Relaxed structures: SiGe

One point defect at a time was put into strained SiGe: Si vacancy (site 1 of 3); Ge vacancy (site 1 of 3); Ge interstitial. The perfect cell has 24 atoms. Its lattice was held, and the atoms relaxed.

SiGe (P3m1), under +1.5% of biaxial strain in the (0001) plane ({111} on the underlying cubic axes), relaxed in PBEsol (GPAW):
{"group": "P3m1", "cell": {"a": 3.991, "c": 9.552}, "sites": [["Ge", "1a", 0, 0, 0.497], ["Ge", "1b", "1/3", "2/3", 0.0886], ["Ge", "1b", "1/3", "2/3", 0.8301], ["Si", "1a", 0, 0, 0.7492], ["Si", "1c", "2/3", "1/3", 0.1697], ["Si", "1c", "2/3", "1/3", 0.4154]]}

A neutral Si vacancy (site 1 of 3) in SiGe (P3m1), under +1.5% of biaxial strain in the (0001) plane ({111} on the underlying cubic axes), 24-atom cell, relaxed in PBEsol (GPAW):
{"group": "P3m1", "cell": {"a": 7.983, "c": 9.552}, "sites": [["Ge", "1a", 0, 0, 0.4576], ["Ge", "1c", "2/3", "1/3", 0.1654], ["Ge", "1c", "2/3", "1/3", 0.9018], ["Ge", "3d", 0.1655, 0.3309, 0.9187], ["Ge", "3d", 0.1664, 0.3328, 0.181], ["Ge", "3d", 0.5017, 0.0034, 0.5079], ["Si", "1b", "1/3", "2/3", 0.5859], ["Si", "1b", "1/3", "2/3", 0.835], ["Si", "3d", 0.321, 0.1605, 0.5775], ["Si", "3d", 0.3273, 0.1636, 0.8271], ["Si", "3d", 0.5017, 0.0033, 0.2556]]}

A neutral Ge vacancy (site 1 of 3) in SiGe (P3m1), under +1.5% of biaxial strain in the (0001) plane ({111} on the underlying cubic axes), 24-atom cell, spin-polarized, relaxed in PBEsol (GPAW):
{"group": "P3m1", "cell": {"a": 7.983, "c": 9.552}, "sites": [["Ge", "1a", 0, 0, 0.9598], ["Ge", "1b", "1/3", "2/3", 0.513], ["Ge", "3d", 0.002, 0.501, 0.1662], ["Ge", "3d", 0.0029, 0.5014, 0.9072], ["Ge", "3d", 0.3299, 0.1649, 0.4941], ["Si", "1b", "1/3", "2/3", 0.2548], ["Si", "1c", "2/3", "1/3", 0.5778], ["Si", "1c", "2/3", "1/3", 0.8277], ["Si", "3d", 0.1606, 0.3212, 0.8385], ["Si", "3d", 0.1635, 0.3269, 0.5883], ["Si", "3d", 0.3276, 0.1638, 0.238]]}

A neutral Ge interstitial in SiGe (P3m1), under +1.5% of biaxial strain in the (0001) plane ({111} on the underlying cubic axes), 24-atom cell, relaxed in PBEsol (GPAW):
25
Lattice="-3.9914 -6.9133 0 7.9827 0 0 0 0 9.5517" pbc="T T T"
Ge 0.799 -1.843 0.94
Ge -0.001 -4.608 1.577
Ge 4.067 -4.565 1.556
Ge 5.987 -1.153 1.577
Si 0.103 -6.854 2.426
Si 3.942 -6.827 2.404
Si 2.046 -3.543 2.404
Si -1.96 -3.436 2.367
Ge 2.119 -1.081 3.056
Ge 5.98 -3.461 4.746
Ge -3.965 -6.876 4.833
Ge 0.153 -6.825 4.847
Ge 2.041 -3.452 4.833
Si -1.923 -5.749 5.539
Si -0.011 -2.311 5.455
Si 4.038 -2.248 5.539
Si 2.08 -5.712 5.687
Si 0.044 -2.279 7.774
Si -1.943 -5.707 7.876
Si 4.065 -2.285 7.876
Si 2.044 -5.733 7.993
Ge 2.065 -1.112 8.51
Ge 0.042 -4.559 8.656
Ge 4.046 -4.577 8.666
Ge 6.051 -1.141 8.656
